Computed properties of NaAu3ZrSe4 (P-43m)

NaAu3ZrSe4 was modelled from NaAg3ZrSe4 (P-43m) by replacing Ag by Au.

Method
Our DFT code relaxed the cell in r2SCAN, with our DFT code's soft PAW datasets, plane waves to 500 eV, Gaussian smearing of 0.02 eV. That geometry also served for the hybrid HSE06 (our DFT code). A copy was also relaxed with PBEsol (our DFT code).

Computing times, on virtual CPUs of a shared AMD EPYC server
Method | k-points | One run
r2SCAN (our DFT code) | 4×4×4 | 30 s on 1 CPU
PBEsol (our DFT code) | 4×4×4 | 27 s on 1 CPU
mBJ (VASP) | 4×4×4 | not given
r2SCAN0 (VASP) | 2×2×2 | not given
HSE06 (our DFT code) | 2×2×2 | 40 s on 1 CPU
One run is the wall time to compute the 9-atom cell from scratch, at fixed geometry with those k-points, plus any analysis of its bands, orbitals and charges, which differs between methods.

Structure
The crystal is cubic (P-43m). Its primitive cell in JSON:
{"lattice_angstrom": [[-4.4063, 2.544, 3.5977], [0.0, -5.088, 3.5977], [4.4063, 2.544, 3.5977]], "species": ["Na", "Se", "Se", "Se", "Se", "Zr", "Au", "Au", "Au"], "fractional": [[0.0, 0.0, 0.0], [0.2623, 0.2623, 0.2623], [0.2623, 0.7377, 0.7377], [0.7377, 0.7377, 0.2623], [0.7377, 0.2623, 0.7377], [0.5, 0.5, 0.5], [0.0, 0.5, 0.5], [0.5, 0.0, 0.5], [0.5, 0.5, 0.0]]}

Properties
Property | r2SCAN | HSE06 | PBEsol
Band gap (eV) | 0.34 | 0.94 | 0.04
Formation energy (eV/atom) | −0.693 | n/a | −0.582
Volume per atom (Å³) | 26.89 | n/a | 26.11
Bulk modulus (GPa) | n/a | n/a | 46

In r2SCAN the gap is indirect; the valence edge is mainly Se p and Au d; the conduction edge is mainly Au s and Se s. r2SCAN0 typically makes a semiconductor's gap 0.7 eV too wide. The hybrid r2SCAN0 in the program VASP disagrees on the band gap, giving 1.74 eV. HLE16 in the program VASP disagrees on the band gap, giving 1.43 eV.

Stability
At 0 K, PBEsol finds no imaginary vibration at the zone centre, though the machine-learned potential PET-OMat-S+D3(BJ) finds a vibration that is very soft or unstable.